Relaxed structures: Ta4NbV3C8

In Ta4NbV3C8, one C atom in 16 (site 4 of 6) was replaced by B, P or Ge. All runs used one cell of 32 atoms, in which the atoms and the lattice relaxed.

Ta4NbV3C8 (Pmm2), relaxed in r2SCAN:
{"group": "Pmm2", "cell": {"a": 3.094, "b": 8.728, "c": 6.169}, "sites": [["C", "1c", 0.5, 0, 0.2532], ["C", "1c", 0.5, 0, 0.7492], ["C", "1d", 0.5, 0.5, 0.2394], ["C", "1d", 0.5, 0.5, 0.7536], ["C", "2g", 0, 0.2513, 0.4944], ["C", "2g", 0, 0.2565, 0.0083], ["Nb", "1a", 0, 0, 0.0073], ["Ta", "1a", 0, 0, 0.4949], ["Ta", "1b", 0, 0.5, 0.4877], ["Ta", "2h", 0.5, 0.2539, 0.7567], ["V", "1b", 0, 0.5, 0.0098], ["V", "2h", 0.5, 0.2572, 0.243]]}

Ta4NbV3C8 (Pmm2), relaxed in PBEsol:
{"group": "Pmm2", "cell": {"a": 3.075, "b": 8.68, "c": 6.127}, "sites": [["C", "1a", 0, 0, 0.2524], ["C", "1a", 0, 0, 0.7496], ["C", "1b", 0, 0.5, 0.2383], ["C", "1b", 0, 0.5, 0.7552], ["C", "2h", 0.5, 0.2511, 0.4929], ["C", "2h", 0.5, 0.2565, 0.0097], ["Nb", "1c", 0.5, 0, 0.0063], ["Ta", "1c", 0.5, 0, 0.4956], ["Ta", "1d", 0.5, 0.5, 0.4888], ["Ta", "2g", 0, 0.2532, 0.7562], ["V", "1d", 0.5, 0.5, 0.0079], ["V", "2g", 0, 0.2562, 0.2443]]}

Ta4NbV3C8 (Pmm2), relaxed in r2SCAN+SOC:
{"group": "Pmm2", "cell": {"a": 3.093, "b": 8.724, "c": 6.169}, "sites": [["C", "1c", 0.5, 0, 0.2533], ["C", "1c", 0.5, 0, 0.7491], ["C", "1d", 0.5, 0.5, 0.2396], ["C", "1d", 0.5, 0.5, 0.7537], ["C", "2g", 0, 0.2512, 0.4944], ["C", "2g", 0, 0.2565, 0.0082], ["Nb", "1a", 0, 0, 0.0073], ["Ta", "1a", 0, 0, 0.4948], ["Ta", "1b", 0, 0.5, 0.4879], ["Ta", "2h", 0.5, 0.2538, 0.7567], ["V", "1b", 0, 0.5, 0.0096], ["V", "2h", 0.5, 0.2571, 0.243]]}

Ta4NbV3C8 (Pmm2), relaxed in HSE06:
{"group": "Pmm2", "cell": {"a": 3.075, "b": 8.69, "c": 6.136}, "sites": [["C", "1c", 0.5, 0, 0.2522], ["C", "1c", 0.5, 0, 0.7497], ["C", "1d", 0.5, 0.5, 0.2382], ["C", "1d", 0.5, 0.5, 0.7553], ["C", "2g", 0, 0.2514, 0.4927], ["C", "2g", 0, 0.2571, 0.0102], ["Nb", "1a", 0, 0, 0.0067], ["Ta", "1a", 0, 0, 0.4946], ["Ta", "1b", 0, 0.5, 0.4884], ["Ta", "2h", 0.5, 0.2528, 0.757], ["V", "1b", 0, 0.5, 0.0109], ["V", "2h", 0.5, 0.261, 0.2421]]}

Ta4NbV3C8 (Pmm2), relaxed in HISS:
{"group": "Pmm2", "cell": {"a": 3.065, "b": 8.659, "c": 6.115}, "sites": [["C", "1a", 0, 0, 0.2524], ["C", "1a", 0, 0, 0.7499], ["C", "1b", 0, 0.5, 0.238], ["C", "1b", 0, 0.5, 0.7549], ["C", "2h", 0.5, 0.2514, 0.493], ["C", "2h", 0.5, 0.2574, 0.0101], ["Nb", "1c", 0.5, 0, 0.0075], ["Ta", "1c", 0.5, 0, 0.4942], ["Ta", "1d", 0.5, 0.5, 0.4876], ["Ta", "2g", 0, 0.2531, 0.7569], ["V", "1d", 0.5, 0.5, 0.0119], ["V", "2g", 0, 0.2622, 0.2419]]}

B substituting for C (site 4 of 6) in Ta4NbV3C8 (Pmm2), 1 in 16, relaxed in r2SCAN:
32
Lattice="-6.2028 0 0 3.1014 0 6.1807 0 8.7403 0" pbc="T T T"
C -1.551 0 1.545
Ta -4.652 2.234 1.498
Ta -1.551 2.228 1.504
C -4.652 4.37 1.534
C -1.551 4.37 1.517
Ta -4.652 6.506 1.498
Ta -1.551 6.512 1.504
C -4.652 0 1.558
Ta -3.079 0 3.101
Ta -0.023 0 3.101
C -3.098 2.198 3.121
C -0.003 2.198 3.121
C -3.098 6.543 3.121
C -0.003 6.543 3.121
Ta -3.112 4.37 3.176
Ta 0.011 4.37 3.176
C -1.551 0 4.616
B 1.551 0 4.628
V 1.551 2.192 4.674
V -1.551 2.283 4.687
C -1.551 4.37 4.703
C 1.551 4.37 4.696
V -1.551 6.457 4.687
V 1.551 6.548 4.674
C -3.101 2.242 6.13
C 0 2.242 6.13
V -3.13 4.37 6.112
V 0.029 4.37 6.112
C -3.101 6.498 6.13
C 0 6.498 6.13
Nb -3.077 0 6.155
Nb -0.024 0 6.155

B substituting for C (site 4 of 6) in Ta4NbV3C8 (Pmm2), 1 in 16, relaxed in PBEsol:
32
Lattice="-6.1631 0 0 3.0815 0 6.1372 0 8.6935 0" pbc="T T T"
C -4.622 0 1.548
C -1.541 0 1.528
Ta -4.622 2.21 1.496
Ta -1.541 2.208 1.497
C -4.622 4.347 1.508
C -1.541 4.347 1.5
Ta -4.622 6.483 1.496
Ta -1.541 6.486 1.497
Ta -3.057 0 3.072
Ta -0.024 0 3.072
C -3.08 2.184 3.111
C -0.002 2.184 3.111
Ta -3.085 4.347 3.142
Ta 0.004 4.347 3.142
C -3.08 6.509 3.111
C -0.002 6.509 3.111
C -1.541 0 4.588
B 1.541 0 4.599
V -1.541 2.248 4.64
V 1.541 2.209 4.634
V -1.541 6.446 4.64
V 1.541 6.485 4.634
C -1.541 4.347 4.673
C 1.541 4.347 4.673
Nb -3.055 0 6.122
Nb -0.026 0 6.122
C -3.082 2.231 6.078
C 0 2.231 6.078
V -3.087 4.347 6.083
V 0.005 4.347 6.083
C -3.082 6.463 6.078
C 0 6.463 6.078

B substituting for C (site 4 of 6) in Ta4NbV3C8 (Pmm2), 1 in 16, relaxed in r2SCAN+SOC:
32
Lattice="-6.2009 0 0 3.1004 0 6.1786 0 8.7365 0" pbc="T T T"
C -1.55 0 1.546
Ta -4.651 2.235 1.497
Ta -1.55 2.226 1.505
C -4.651 4.368 1.535
C -1.55 4.368 1.518
Ta -4.651 6.501 1.497
Ta -1.55 6.51 1.505
C -4.651 0 1.557
Ta -3.078 0 3.1
Ta -0.023 0 3.1
C -3.097 2.197 3.119
C -0.003 2.197 3.119
C -3.097 6.54 3.119
C -0.003 6.54 3.119
Ta -3.114 4.368 3.174
Ta 0.014 4.368 3.174
C -1.55 0 4.613
B 1.55 0 4.625
V 1.55 2.185 4.671
V -1.55 2.289 4.687
C -1.55 4.368 4.703
C 1.55 4.368 4.689
V -1.55 6.447 4.687
V 1.55 6.551 4.671
C -3.101 2.242 6.13
C 0 2.242 6.13
V 0.049 4.368 6.108
V 3.052 4.368 6.108
C -3.101 6.494 6.13
C 0 6.494 6.13
Nb -3.076 0 6.152
Nb -0.024 0 6.152

B substituting for C (site 4 of 6) in Ta4NbV3C8 (Pmm2), 1 in 16, relaxed in HSE06:
32
Lattice="-6.174 0 0 3.087 0 6.1509 0 8.697 0" pbc="T T T"
C -4.63 0 1.543
C -1.543 0 1.535
Ta -4.63 2.227 1.481
Ta -1.543 2.214 1.501
C -4.63 4.348 1.523
C -1.543 4.348 1.507
Ta -4.63 6.47 1.481
Ta -1.543 6.483 1.501
Ta -3.063 0 3.087
Ta -0.024 0 3.087
C -3.082 2.185 3.115
C -0.005 2.185 3.115
C -3.082 6.512 3.115
C -0.005 6.512 3.115
Ta -3.111 4.348 3.163
Ta 0.024 4.348 3.163
C -1.543 0 4.598
B 1.543 0 4.611
V 1.543 2.152 4.65
V 1.543 6.545 4.65
V -1.543 2.33 4.675
C -1.543 4.348 4.704
C 1.543 4.348 4.662
V -1.543 6.367 4.675
Nb -3.058 0 6.126
Nb -0.029 0 6.126
C -3.09 2.235 6.091
C 0.003 2.235 6.091
V 0.101 4.348 6.074
V 2.986 4.348 6.074
C -3.09 6.462 6.091
C 0.003 6.462 6.091

P substituting for C (site 4 of 6) in Ta4NbV3C8 (Pmm2), 1 in 16, relaxed in r2SCAN:
32
Lattice="-6.2791 0 0 3.1395 0 6.2444 0 8.771 0" pbc="T T T"
Nb -6.134 0 0.071
Nb -3.284 0 0.071
C -1.57 0 1.495
Ta -4.709 2.219 1.536
Ta -1.57 2.257 1.499
C -4.709 4.386 1.536
C -1.57 4.386 1.547
Ta -1.57 6.514 1.499
Ta -4.709 6.552 1.536
C -4.709 0 1.663
Ta -3.048 0 3.034
Ta -0.091 0 3.034
C -3.133 2.213 3.153
C -0.007 2.213 3.153
Ta -3.121 4.386 3.195
Ta -0.019 4.386 3.195
C -3.133 6.558 3.153
C -0.007 6.558 3.153
C -1.57 0 4.645
P 1.57 0 4.703
V -1.57 2.271 4.745
V 1.57 2.426 4.734
C -1.57 4.386 4.718
V 1.57 6.345 4.734
V -1.57 6.5 4.745
C 1.57 4.386 4.753
C -3.14 2.266 6.192
C 0.001 2.266 6.192
V -3.038 4.386 6.164
V -0.102 4.386 6.164
C -3.14 6.505 6.192
C 0.001 6.505 6.192

P substituting for C (site 4 of 6) in Ta4NbV3C8 (Pmm2), 1 in 16, relaxed in PBEsol:
32
Lattice="-6.2344 0 0 3.1172 0 6.1976 0 8.7296 0" pbc="T T T"
Nb -6.104 0 0.075
Nb -3.248 0 0.075
C -1.559 0 1.471
Ta -4.676 2.203 1.53
Ta -1.559 2.229 1.493
C -4.676 4.365 1.517
C -1.559 4.365 1.519
Ta -4.676 6.527 1.53
Ta -1.559 6.5 1.493
C -4.676 0 1.644
Ta -3.019 0 3.01
Ta -0.098 0 3.01
C -3.112 2.199 3.144
C -0.005 2.199 3.144
C -3.112 6.531 3.144
C -0.005 6.531 3.144
Ta -3.104 4.365 3.161
Ta -0.013 4.365 3.161
C -1.559 0 4.622
P 1.559 0 4.662
V -1.559 2.27 4.695
V 1.559 2.408 4.693
C -1.559 4.365 4.695
C 1.559 4.365 4.724
V 1.559 6.322 4.693
V -1.559 6.459 4.695
C -3.116 2.252 6.138
C -0.001 2.252 6.138
V -3.042 4.365 6.128
V -0.075 4.365 6.128
C -3.116 6.478 6.138
C -0.001 6.478 6.138

P substituting for C (site 4 of 6) in Ta4NbV3C8 (Pmm2), 1 in 16, relaxed in r2SCAN+SOC:
32
Lattice="-6.2772 0 0 3.1386 0 6.2439 0 8.7679 0" pbc="T T T"
Nb -6.131 0 0.072
Nb -3.285 0 0.072
C -1.569 0 1.496
Ta -4.708 2.217 1.536
Ta -1.569 2.256 1.498
C -4.708 4.384 1.536
C -1.569 4.384 1.547
Ta -1.569 6.512 1.498
Ta -4.708 6.55 1.536
C -4.708 0 1.665
Ta -3.047 0 3.035
Ta -0.091 0 3.035
C -3.132 2.212 3.153
C -0.007 2.212 3.153
Ta -3.12 4.384 3.193
Ta -0.018 4.384 3.193
C -3.132 6.556 3.153
C -0.007 6.556 3.153
C -1.569 0 4.644
P 1.569 0 4.703
V -1.569 2.274 4.745
V 1.569 2.426 4.733
C -1.569 4.384 4.716
V 1.569 6.342 4.733
V -1.569 6.494 4.745
C 1.569 4.384 4.752
C -3.14 2.265 6.192
C 0.001 2.265 6.192
V -3.036 4.384 6.164
V -0.103 4.384 6.164
C -3.14 6.503 6.192
C 0.001 6.503 6.192

P substituting for C (site 4 of 6) in Ta4NbV3C8 (Pmm2), 1 in 16, relaxed in HSE06:
32
Lattice="-6.2487 0 0 3.1244 0 6.2074 0 8.734 0" pbc="T T T"
Nb -6.072 0 0.075
Nb -3.301 0 0.075
C -1.562 0 1.486
Ta -4.687 2.174 1.525
Ta -1.562 2.249 1.487
C -4.687 4.367 1.517
C -1.562 4.367 1.517
Ta -1.562 6.485 1.487
Ta -4.687 6.56 1.525
C -4.687 0 1.681
Ta -3.049 0 3.033
Ta -0.075 0 3.033
C -3.111 2.205 3.142
C -0.013 2.205 3.142
C -3.111 6.529 3.142
C -0.013 6.529 3.142
Ta -3.118 4.367 3.166
Ta -0.006 4.367 3.166
C -1.562 0 4.619
P 1.562 0 4.716
V -1.562 2.313 4.739
V 1.562 2.435 4.665
C -1.562 4.367 4.683
C 1.562 4.367 4.739
V 1.562 6.299 4.665
V -1.562 6.421 4.739
C -3.127 2.257 6.14
C 0.003 2.257 6.14
V -3 4.367 6.136
V -0.124 4.367 6.136
C -3.127 6.477 6.14
C 0.003 6.477 6.14

P substituting for C (site 4 of 6) in Ta4NbV3C8 (Pmm2), 1 in 16, relaxed in HISS:
32
Lattice="-6.2326 0 0 3.1163 0 6.1802 0 8.7169 0" pbc="T T T"
Nb -6.041 0 0.073
Nb -3.308 0 0.073
C -1.558 0 1.492
Ta -4.674 2.144 1.526
Ta -1.558 2.255 1.484
C -4.674 4.358 1.514
C -1.558 4.358 1.504
Ta -1.558 6.462 1.484
Ta -4.674 6.573 1.526
C -4.674 0 1.691
Ta -3.046 0 3.032
Ta -0.07 0 3.032
C -3.099 2.203 3.126
C -0.017 2.203 3.126
Ta -3.121 4.358 3.138
Ta 0.005 4.358 3.138
C -3.099 6.514 3.126
C -0.017 6.514 3.126
C -1.558 0 4.598
V 1.558 2.448 4.604
C -1.558 4.358 4.646
V 1.558 6.269 4.604
P 1.558 0 4.716
V -1.558 2.35 4.727
C 1.558 4.358 4.713
V -1.558 6.367 4.727
C -3.113 2.258 6.111
C -0.003 2.258 6.111
V -2.96 4.358 6.127
V -0.157 4.358 6.127
C -3.113 6.459 6.111
C -0.003 6.459 6.111

Ge substituting for C (site 4 of 6) in Ta4NbV3C8 (Pmm2), 1 in 16, relaxed in r2SCAN:
32
Lattice="-6.3033 0 0 3.1517 0 6.259 0 8.7857 0" pbc="T T T"
Nb -6.158 0 0.076
Nb -3.297 0 0.076
C -1.576 0 1.487
Ta -4.727 2.24 1.531
Ta -1.576 2.274 1.501
C -4.727 4.393 1.545
Ta -4.727 6.545 1.531
Ta -1.576 6.512 1.501
C -1.576 4.393 1.562
C -4.727 0 1.658
Ta -3.025 0 3.023
Ta -0.126 0 3.023
C -3.145 2.216 3.157
C -0.006 2.216 3.157
Ta -3.13 4.393 3.209
Ta -0.022 4.393 3.209
C -3.145 6.57 3.157
C -0.006 6.57 3.157
C -1.576 0 4.661
Ge 1.576 0 4.694
C -1.576 4.393 4.725
V -1.576 2.29 4.758
V 1.576 2.446 4.776
C 1.576 4.393 4.761
V 1.576 6.34 4.776
V -1.576 6.496 4.758
C -3.153 2.27 6.211
C 0.001 2.27 6.211
V -3.039 4.393 6.174
V -0.113 4.393 6.174
C -3.153 6.515 6.211
C 0.001 6.515 6.211

Ge substituting for C (site 4 of 6) in Ta4NbV3C8 (Pmm2), 1 in 16, relaxed in PBEsol:
32
Lattice="-6.2605 0 0 3.1302 0 6.2114 0 8.7433 0" pbc="T T T"
Nb -6.116 0 0.083
Nb -3.274 0 0.083
C -1.565 0 1.46
Ta -4.695 2.218 1.531
Ta -1.565 2.243 1.494
C -4.695 4.372 1.526
C -1.565 4.372 1.528
Ta -4.695 6.526 1.531
Ta -1.565 6.5 1.494
C -4.695 0 1.652
Ta -3.001 0 3
Ta -0.129 0 3
C -3.126 2.201 3.148
C -0.005 2.201 3.148
C -3.126 6.542 3.148
C -0.005 6.542 3.148
Ta -3.114 4.372 3.172
Ta -0.016 4.372 3.172
C -1.565 0 4.634
Ge 1.565 0 4.662
V -1.565 2.284 4.71
V 1.565 2.432 4.722
C -1.565 4.372 4.701
C 1.565 4.372 4.733
V 1.565 6.312 4.722
V -1.565 6.459 4.71
V -3.042 4.372 6.138
V -0.089 4.372 6.138
C -3.129 2.255 6.155
C -0.001 2.255 6.155
C -3.129 6.488 6.155
C -0.001 6.488 6.155

Ge substituting for C (site 4 of 6) in Ta4NbV3C8 (Pmm2), 1 in 16, relaxed in r2SCAN+SOC:
32
Lattice="-6.3019 0 0 3.1509 0 6.2592 0 8.7816 0" pbc="T T T"
Nb -6.157 0 0.076
Nb -3.296 0 0.076
C -1.575 0 1.488
Ta -4.726 2.24 1.53
Ta -1.575 2.273 1.501
C -4.726 4.391 1.546
Ta -4.726 6.542 1.53
Ta -1.575 6.508 1.501
C -1.575 4.391 1.563
C -4.726 0 1.659
Ta -3.024 0 3.023
Ta -0.127 0 3.023
C -3.144 2.214 3.156
C -0.006 2.214 3.156
Ta -3.129 4.391 3.209
Ta -0.022 4.391 3.209
C -3.144 6.567 3.156
C -0.006 6.567 3.156
C -1.575 0 4.66
Ge 1.575 0 4.693
C -1.575 4.391 4.724
V -1.575 2.287 4.759
V 1.575 2.445 4.779
C 1.575 4.391 4.76
V 1.575 6.337 4.779
V -1.575 6.495 4.759
C -3.152 2.269 6.212
C 0.001 2.269 6.212
V -3.037 4.391 6.174
V -0.114 4.391 6.174
C -3.152 6.512 6.212
C 0.001 6.512 6.212

Ge substituting for C (site 4 of 6) in Ta4NbV3C8 (Pmm2), 1 in 16, relaxed in HSE06:
32
Lattice="-6.2694 0 0 3.1347 0 6.2224 0 8.7505 0" pbc="T T T"
Nb -6.121 0 0.077
Nb -3.283 0 0.077
C -1.567 0 1.471
Ta -4.702 2.213 1.515
Ta -1.567 2.262 1.499
C -4.702 4.375 1.53
C -1.567 4.375 1.538
Ta -4.702 6.538 1.515
Ta -1.567 6.489 1.499
C -4.702 0 1.651
Ta -3.012 0 3.011
Ta -0.123 0 3.011
C -3.126 2.206 3.149
C -0.008 2.206 3.149
C -3.126 6.544 3.149
C -0.008 6.544 3.149
Ta -3.119 4.375 3.185
Ta -0.016 4.375 3.185
C -1.567 0 4.643
Ge 1.567 0 4.677
V -1.567 2.325 4.741
V 1.567 2.449 4.732
C -1.567 4.375 4.696
C 1.567 4.375 4.747
V 1.567 6.302 4.732
V -1.567 6.425 4.741
V -3.007 4.375 6.144
V -0.128 4.375 6.144
C -3.138 2.263 6.161
C 0.003 2.263 6.161
C -3.138 6.487 6.161
C 0.003 6.487 6.161

Ge substituting for C (site 4 of 6) in Ta4NbV3C8 (Pmm2), 1 in 16, relaxed in HISS:
32
Lattice="-6.2573 0 0 3.1286 0 6.1953 0 8.713 0" pbc="T T T"
Nb -6.102 0 0.075
Nb -3.284 0 0.075
C -1.564 0 1.473
Ta -4.693 2.199 1.497
Ta -1.564 2.265 1.491
C -4.693 4.357 1.519
C -1.564 4.357 1.536
Ta -1.564 6.448 1.491
Ta -4.693 6.514 1.497
C -4.693 0 1.65
Ta -3.012 0 3.006
Ta -0.116 0 3.006
C -3.123 2.197 3.129
C -0.006 2.197 3.129
C -3.123 6.516 3.129
C -0.006 6.516 3.129
Ta -3.116 4.357 3.175
Ta -0.012 4.357 3.175
C -1.564 0 4.621
Ge 1.564 0 4.667
V -1.564 2.305 4.75
V 1.564 2.444 4.69
C -1.564 4.357 4.672
C 1.564 4.357 4.724
V 1.564 6.27 4.69
V -1.564 6.408 4.75
C -3.141 2.254 6.132
C 0.012 2.254 6.132
V -2.991 4.357 6.123
V -0.138 4.357 6.123
C -3.141 6.459 6.132
C 0.012 6.459 6.132
